Relaxed structures: Ga6AsSb5

In Ga6AsSb5, every Ga atom was replaced by Al or In. Each began in the structure of Ga6AsSb5, and the atoms and the lattice relaxed within its symmetry.

Ga6AsSb5 (Pmm2), relaxed in rMS-RPBEl (VASP):
{"group": "Pmm2", "cell": {"a": 4.321, "b": 12.997, "c": 6.094}, "sites": [["As", "1b", 0, 0.5, 0.2496], ["Ga", "1a", 0, 0, 0.0057], ["Ga", "1d", 0.5, 0.5, 0.4771], ["Ga", "2g", 0, 0.3456, 0.007], ["Ga", "2h", 0.5, 0.1687, 0.505], ["Sb", "1c", 0.5, 0, 0.7502], ["Sb", "2g", 0, 0.1719, 0.2483], ["Sb", "2h", 0.5, 0.3388, 0.7484]]}

Al6AsSb5 (Pmm2), relaxed in rMS-RPBEl (VASP):
{"group": "Pmm2", "cell": {"a": 4.346, "b": 13.052, "c": 6.13}, "sites": [["Al", "1a", 0, 0, 0.0055], ["Al", "1d", 0.5, 0.5, 0.4721], ["Al", "2g", 0, 0.3455, 0.0069], ["Al", "2h", 0.5, 0.1694, 0.5052], ["As", "1b", 0, 0.5, 0.2497], ["Sb", "1c", 0.5, 0, 0.7515], ["Sb", "2g", 0, 0.1721, 0.2496], ["Sb", "2h", 0.5, 0.3401, 0.7489]]}

In6AsSb5 (Pmm2), relaxed in rMS-RPBEl (VASP):
{"group": "Pmm2", "cell": {"a": 4.622, "b": 13.857, "c": 6.505}, "sites": [["As", "1b", 0, 0.5, 0.2487], ["In", "1a", 0, 0, 0.0081], ["In", "1d", 0.5, 0.5, 0.4744], ["In", "2g", 0, 0.3435, 0.0041], ["In", "2h", 0.5, 0.1681, 0.505], ["Sb", "1c", 0.5, 0, 0.7538], ["Sb", "2g", 0, 0.1715, 0.2504], ["Sb", "2h", 0.5, 0.3387, 0.748]]}

In6AsSb5 (Pmm2), held on the lattice of Ga6AsSb5, relaxed in rMS-RPBEl (VASP):
{"group": "Pmm2", "cell": {"a": 4.326, "b": 12.98, "c": 6.09}, "sites": [["As", "1b", 0, 0.5, 0.2535], ["In", "1a", 0, 0, 0.0114], ["In", "1d", 0.5, 0.5, 0.4718], ["In", "2g", 0, 0.3454, 0.0034], ["In", "2h", 0.5, 0.168, 0.5053], ["Sb", "1c", 0.5, 0, 0.7549], ["Sb", "2g", 0, 0.1734, 0.2482], ["Sb", "2h", 0.5, 0.3395, 0.7473]]}
